Relaxed structures: Co3Si

Films of Co3Si were cut with (001), (010), (100) or (110) faces. Each has the bulk's composition, and bare surfaces. The in-plane lattice was held at the bulk's, and all atoms relaxed.

The (001) surface of Co3Si (Cmcm), 10.9 Å film, spin-polarized, relaxed in r2SCAN:
24
Lattice="4.8075 -0.004 0 -0.8086 4.7391 0 0 0 22.1032" pbc="T T F"
Si 2.738 1.744 6.365
Co 0.328 1.819 6.429
Co 2.261 4.107 6.429
Co -0.14 4.174 6.543
Co 4.209 0.502 8.29
Co 1.787 0.735 8.28
Co 3.574 2.85 8.28
Si 1.175 3.064 8.254
Si 2.897 1.61 10.133
Co 0.454 1.902 10.129
Co 2.2 3.969 10.129
Co -0.236 4.256 10.124
Co 4.235 0.479 11.979
Co 1.799 0.766 11.974
Co 3.545 2.833 11.974
Si 1.102 3.125 11.97
Si 2.824 1.671 13.849
Co 0.425 1.885 13.823
Co 2.212 4 13.823
Co -0.21 4.233 13.813
Co 4.139 0.561 15.56
Co 1.738 0.628 15.674
Co 3.67 2.916 15.674
Si 1.261 2.991 15.739

The (001) surface of Co3Si (Cmcm), 10.9 Å film, spin-polarized, relaxed in PBEsol:
24
Lattice="4.7984 0 0 -0.8031 4.7307 0 0 0 22.1032" pbc="T T F"
Si 2.918 1.588 6.418
Co -0.231 4.248 6.539
Co 0.495 1.893 6.557
Co 2.212 3.926 6.557
Co 4.219 0.489 8.299
Co 1.79 0.767 8.32
Co 3.539 2.837 8.32
Si 1.07 3.149 8.334
Si 2.931 1.577 10.14
Co 0.462 1.891 10.145
Co 2.209 3.959 10.145
Co -0.237 4.253 10.136
Co 4.233 0.478 11.967
Co 1.787 0.772 11.958
Co 3.534 2.84 11.958
Si 1.064 3.154 11.963
Si 2.926 1.582 13.769
Co 0.456 1.894 13.783
Co 2.205 3.964 13.783
Co -0.224 4.242 13.805
Co 1.784 0.805 15.546
Co 3.5 2.837 15.546
Co 4.226 0.483 15.564
Si 1.077 3.143 15.685

The (010) surface of Co3Si (Cmcm), 11.0 Å film, spin-polarized, relaxed in r2SCAN:
24
Lattice="3.6822 0 0 0 6.1978 0 0 0 22.5007" pbc="T T F"
Co 0.921 0 6.501
Co 2.762 1.687 6.645
Co 2.762 4.511 6.645
Si 0.921 3.099 6.84
Si 2.762 0 8.252
Co 0.921 1.36 8.548
Co 0.921 4.838 8.548
Co 2.762 3.099 8.616
Co 0.921 3.099 10.154
Co 2.762 1.356 10.293
Co 2.762 4.841 10.293
Si 0.921 0 10.61
Si 2.762 3.099 11.891
Co 0.921 1.742 12.207
Co 0.921 4.455 12.207
Co 2.762 0 12.347
Co 0.921 0 13.885
Co 2.762 1.739 13.953
Co 2.762 4.459 13.953
Si 0.921 3.099 14.249
Si 2.762 0 15.66
Co 0.921 1.412 15.856
Co 0.921 4.785 15.856
Co 2.762 3.099 16

The (100) surface of Co3Si (Cmcm), 9.3 Å film, spin-polarized, relaxed in r2SCAN:
24
Lattice="3.6822 0 0 0 7.351 0 0 0 21.9087" pbc="T T F"
Co 2.762 0.699 6.644
Co 0.921 6.652 6.644
Si 0.921 1.411 7.804
Co 2.762 2.947 7.829
Co 0.921 4.404 7.829
Si 2.762 5.94 7.804
Co 2.762 0.878 9.196
Co 0.921 6.473 9.196
Co 0.921 2.814 9.624
Co 2.762 4.537 9.624
Co 0.921 0.738 10.954
Si 2.762 2.455 10.954
Si 0.921 4.896 10.954
Co 2.762 6.613 10.954
Co 0.921 2.814 12.285
Co 2.762 4.537 12.285
Co 2.762 0.878 12.712
Co 0.921 6.473 12.712
Si 0.921 1.411 14.105
Co 2.762 2.947 14.079
Co 0.921 4.404 14.079
Si 2.762 5.94 14.105
Co 2.762 0.699 15.264
Co 0.921 6.652 15.264

The (100) surface of Co3Si (Cmcm), 9.3 Å film, spin-polarized, relaxed in PBEsol:
24
Lattice="3.6413 0 0 0 7.3319 0 0 0 21.9087" pbc="T T F"
Co 2.731 0.683 6.699
Co 0.91 6.648 6.699
Si 0.91 1.421 7.831
Co 2.731 2.929 7.807
Co 0.91 4.403 7.807
Si 2.731 5.911 7.831
Co 2.731 0.875 9.226
Co 0.91 6.457 9.226
Co 0.91 2.82 9.62
Co 2.731 4.512 9.62
Co 0.91 0.741 10.954
Si 2.731 2.421 10.954
Si 0.91 4.911 10.954
Co 2.731 6.591 10.954
Co 0.91 2.82 12.289
Co 2.731 4.512 12.289
Co 2.731 0.875 12.683
Co 0.91 6.457 12.683
Si 0.91 1.421 14.077
Co 2.731 2.929 14.102
Co 0.91 4.403 14.102
Si 2.731 5.911 14.077
Co 2.731 0.683 15.209
Co 0.91 6.648 15.209

The (110) surface of Co3Si (Cmcm), 14.2 Å film, spin-polarized, relaxed in r2SCAN:
24
Lattice="3.6822 0 0 0 4.8075 0 0 0 26.2395" pbc="T T F"
Co 0.921 1.428 6.609
Si 0.921 3.837 6.844
Co 2.762 2.633 7.666
Co 2.762 0.208 7.809
Co 0.921 1.351 8.884
Co 0.921 3.808 9.202
Si 2.762 2.688 9.995
Co 2.762 0.333 10.261
Co 0.921 2.06 11.222
Si 0.921 4.524 11.529
Co 2.762 3.411 12.349
Co 2.762 1.044 12.633
Co 0.921 2.174 13.607
Co 0.921 4.615 13.89
Si 2.762 3.502 14.71
Co 2.762 1.159 15.018
Co 0.921 2.885 15.979
Si 0.921 0.531 16.244
Co 2.762 4.218 17.037
Co 2.762 1.868 17.356
Co 0.921 3.01 18.43
Co 0.921 0.586 18.574
Si 2.762 4.188 19.395
Co 2.762 1.79 19.631

The (110) surface of Co3Si (Cmcm), 14.2 Å film, spin-polarized, relaxed in PBEsol:
24
Lattice="3.6413 0 0 0 4.7984 0 0 0 26.2395" pbc="T T F"
Co 0.91 1.39 6.624
Si 0.91 3.803 6.859
Co 2.731 2.603 7.684
Co 2.731 0.203 7.812
Co 0.91 1.366 8.885
Co 0.91 3.823 9.206
Si 2.731 2.67 9.991
Co 2.731 0.34 10.254
Co 0.91 2.063 11.246
Si 0.91 4.539 11.542
Co 2.731 3.398 12.351
Co 2.731 1.038 12.625
Co 0.91 2.175 13.614
Co 0.91 4.613 13.889
Si 2.731 3.472 14.698
Co 2.731 1.149 14.994
Co 0.91 2.872 15.985
Si 0.91 0.542 16.249
Co 2.731 4.187 17.034
Co 2.731 1.847 17.354
Co 0.91 3.009 18.428
Co 0.91 0.61 18.556
Si 2.731 4.208 19.38
Co 2.731 1.822 19.615
